Relaxed structures: Mg2AlNbO6

In Mg2AlNbO6, every Al atom was replaced by Y, La or Lu. Each began in the structure of Mg2AlNbO6, and the atoms and the lattice relaxed within its symmetry.

Mg2AlNbO6 (R3), relaxed in r2SCAN:
{"group": "R3", "cell": {"a": 5.067, "c": 13.571}, "sites": [["Al", "3a", 0, 0, 0.2938], ["Mg", "3a", 0, 0, 0.0025], ["Mg", "3a", 0, 0, 0.5089], ["Nb", "3a", 0, 0, 0.794], ["O", "9b", 0.0095, 0.6311, 0.5614], ["O", "9b", 0.0213, 0.3847, 0.0585]]}

Mg2AlNbO6 (R3), relaxed in r2SCAN+rVV10:
{"group": "R3", "cell": {"a": 5.058, "c": 13.535}, "sites": [["Al", "3a", 0, 0, 0.2939], ["Mg", "3a", 0, 0, 0.0026], ["Mg", "3a", 0, 0, 0.5089], ["Nb", "3a", 0, 0, 0.794], ["O", "9b", 0.0095, 0.6314, 0.5614], ["O", "9b", 0.0218, 0.3844, 0.0585]]}

Mg2YNbO6 (R3), relaxed in r2SCAN+rVV10:
{"group": "R3", "cell": {"a": 5.297, "c": 14.194}, "sites": [["Mg", "3a", 0, 0, 0.4999], ["Mg", "3a", 0, 0, 0.9991], ["Nb", "3a", 0, 0, 0.2061], ["O", "9b", 0.0221, 0.3404, 0.2662], ["O", "9b", 0.0293, 0.731, 0.1065], ["Y", "3a", 0, 0, 0.7178]]}

Mg2LaNbO6 (R3), relaxed in r2SCAN+rVV10:
{"group": "R3", "cell": {"a": 5.374, "c": 14.218}, "sites": [["La", "3a", 0, 0, 0.7364], ["Mg", "3a", 0, 0, 0.5054], ["Mg", "3a", 0, 0, 0.9982], ["Nb", "3a", 0, 0, 0.2058], ["O", "9b", 0.0074, 0.3362, 0.2608], ["O", "9b", 0.0293, 0.5991, 0.771]]}

Mg2LuNbO6 (R3), relaxed in r2SCAN+rVV10:
{"group": "R3", "cell": {"a": 5.262, "c": 14.164}, "sites": [["Lu", "3a", 0, 0, 0.7141], ["Mg", "3a", 0, 0, 0.4984], ["Mg", "3a", 0, 0, 0.9993], ["Nb", "3a", 0, 0, 0.2063], ["O", "9b", 0.0174, 0.7209, 0.1068], ["O", "9b", 0.0257, 0.342, 0.2674]]}
